Relaxed structures: NiMoO4

In NiMoO4, one Mo atom in 4 was replaced by Co, Pd or Pt. All runs used one cell of 24 atoms, in which the atoms and the lattice relaxed.

Co substituting for Mo in NiMoO4 (P2/c), 1 in 4, spin-polarized, relaxed in PBEsol (VASP):
24
Lattice="-4.3749 0 -4.9025 4.4118 0 -4.8188 4.3934 -5.4538 0.0419" pbc="T T T"
Mo 2.264 -3.633 -8.593
Ni 0.032 -0.859 -8.506
O 5.416 -4.847 -7.642
O 1.196 -2.107 -7.621
O 3.23 -3.346 -6.928
O -1.041 -0.653 -6.878
Mo 2.22 -1.792 -6.055
Ni 4.325 -4.685 -6.036
O -3.307 -0.653 -5.315
O 1.033 -0.632 -5.286
O 1.209 -3.346 -5.182
O 5.591 -3.328 -5.219
O -1.191 -2.069 -4.491
O 3.243 -2.107 -4.489
O 3.357 -4.778 -4.36
O 7.81 -4.847 -4.384
Ni 0.014 -0.812 -3.645
Mo 2.175 -3.633 -3.517
O 5.457 -4.778 -2.847
O 1.219 -2.069 -2.8
O 3.224 -3.328 -1.989
O -1.005 -0.632 -2.005
Ni 4.489 -4.685 -1.172
Co 2.201 -1.829 -1.194

Pd substituting for Mo in NiMoO4 (P2/c), 1 in 4, spin-polarized, relaxed in PBEsol (VASP):
24
Lattice="-4.366 0 -4.9254 4.4674 0 -4.9009 4.4167 -5.4997 0.0123" pbc="T T T"
Mo 2.343 -3.708 -8.62
Ni 0.089 -0.861 -8.598
O 5.518 -4.876 -7.769
O 1.268 -2.115 -7.703
O 3.296 -3.37 -6.99
O -0.988 -0.548 -7.047
Ni 4.418 -4.714 -6.129
Mo 2.272 -1.769 -6.135
O 1.067 -0.637 -5.368
O 1.247 -3.37 -5.28
O 5.626 -3.398 -5.241
O -3.302 -0.548 -5.248
O 3.276 -2.115 -4.568
O 7.859 -4.876 -4.477
O 3.415 -4.83 -4.444
O -1.141 -2.128 -4.442
Mo 2.2 -3.708 -3.65
Ni 0.038 -0.823 -3.685
O 5.495 -4.83 -2.901
O 1.217 -2.128 -2.928
O 3.284 -3.398 -2.104
O -0.991 -0.637 -2.002
Ni 4.491 -4.714 -1.217
Pd 2.221 -1.894 -1.222

Pt substituting for Mo in NiMoO4 (P2/c), 1 in 4, spin-polarized, relaxed in PBEsol (VASP):
24
Lattice="-4.3868 0 -4.9306 4.4774 0 -4.8959 4.4321 -5.5163 0.0174" pbc="T T T"
Mo 2.35 -3.74 -8.58
Ni 0.079 -0.876 -8.598
O 5.53 -4.89 -7.767
O 1.27 -2.129 -7.695
O 3.302 -3.377 -6.986
O -1.018 -0.556 -7.048
Ni 4.442 -4.72 -6.121
Mo 2.273 -1.755 -6.133
O 1.071 -0.636 -5.362
O 1.243 -3.377 -5.279
O -3.301 -0.556 -5.252
O 5.663 -3.384 -5.224
O 3.275 -2.129 -4.571
O 7.88 -4.89 -4.464
O -1.145 -2.138 -4.455
O 3.432 -4.848 -4.437
Mo 2.196 -3.74 -3.686
Ni 0.034 -0.83 -3.685
O 5.501 -4.848 -2.898
O 1.213 -2.138 -2.915
O 3.269 -3.384 -2.111
O -1.003 -0.636 -2.008
Ni 4.49 -4.72 -1.214
Pt 2.227 -1.898 -1.22
